Relaxed structures: SnCuO2

In SnCuO2, every Cu atom was replaced by Mg or Cd. Each began in the structure of SnCuO2, and the atoms and the lattice relaxed within its symmetry.

SnCuO2 (P4mm), relaxed in rVV10 (VASP) (doubtful):
{"group": "P4mm", "cell": {"a": 3.896, "c": 4.158}, "sites": [["Cu", "1b", 0.5, 0.5, 0.8645], ["O", "2c", 0, 0.5, 0.9493], ["Sn", "1a", 0, 0, 0.237]]}

SnMgO2 (P4mm), unstable to distortion according to a learned potential, relaxed in rVV10 (VASP):
{"group": "P4mm", "cell": {"a": 3.902, "c": 4.729}, "sites": [["Mg", "1b", 0.5, 0.5, 0.8626], ["O", "2c", 0, 0.5, 0.9674], ["Sn", "1a", 0, 0, 0.2027]]}
